Crystal record: Fe3Ir5CoNi (Pm)

Fe3Ir5CoNi was derived from Fe3Pt5Ni2 (P2/m; itself made from FePt by substitution) by replacing 50% of the Ni by Co in an ordered pattern, then replacing Pt by Ir.

Structure relaxed by PBEsol in the program VASP. Also run on that structure: r2SCAN (VASP). Relaxed separately: the machine-learned potential PET-OMat-S.

Computing times, on virtual CPUs of a shared Intel Xeon server
Method | k-points | One run
PBEsol (VASP) | 5×8×5 | not given
r2SCAN (VASP) | 5×8×5 | not given
TM (VASP) | 5×8×5 | not given
PET-OMat-S | n/a | under 1 s on 1 CPU
PBEsol+DMFT (w2dynamics) | 10×6×6 | 16 min on 16 CPUs
One run is the wall time to compute the 10-atom cell from scratch, at fixed geometry with those k-points, plus any analysis of its bands, orbitals and charges, which differs between methods. DMFT's k-points and times are for primitive cells, which can have fewer atoms, and one run covers its bands and all the iterations of its loop.

The spins were started parallel, and another order may lie lower.

The crystal is monoclinic (Pm). Its primitive cell in JSON:
{"lattice_angstrom": [[5.9078, 0.0, 0.0054], [0.0, 3.5543, 0.0], [0.0054, 0.0, 5.8969]], "species": ["Fe", "Fe", "Fe", "Co", "Ni", "Ir", "Ir", "Ir", "Ir", "Ir"], "fractional": [[0.8999, 0.0, 0.8017], [0.106, 0.0, 0.2029], [0.4998, 0.0, 0.9956], [0.2933, 0.0, 0.6012], [0.7017, 0.0, 0.3999], [0.0004, 0.5, 0.5005], [0.3992, 0.5, 0.3002], [0.8002, 0.5, 0.1], [0.2008, 0.5, 0.8988], [0.5987, 0.5, 0.6992]]}

Formation energy (eV/atom): PBEsol gives −0.022, PET-OMat-S gives −0.027
Spin moment per atom (μB): PBEsol gives 0.68, r2SCAN gives 1.05
Volume per atom (Å³): PBEsol gives 12.38, PET-OMat-S gives 12.93
Bulk modulus (GPa): PET-OMat-S gives 189

It has no band gap in PBEsol, and the states at the Fermi level are mainly Ir d and Fe d. Dynamical mean-field theory (PBEsol+DMFT in w2dynamics; U = 7.3 eV and J = 0.88 eV on Co d; U = 6.6 eV and J = 0.82 eV on Fe d; U = 8.5 eV and J = 0.93 eV on Ni d) describes the paramagnet at 600 K. Such results depend on U and J. The paramagnet is a metal whose quasiparticles are damped, so its mass enhancement is rough. It has a mass enhancement of 2.0 and unscreened d moments of up to 1.3 μB.

At 0 K, PET-OMat-S finds no imaginary vibration in a supercell of 80 atoms.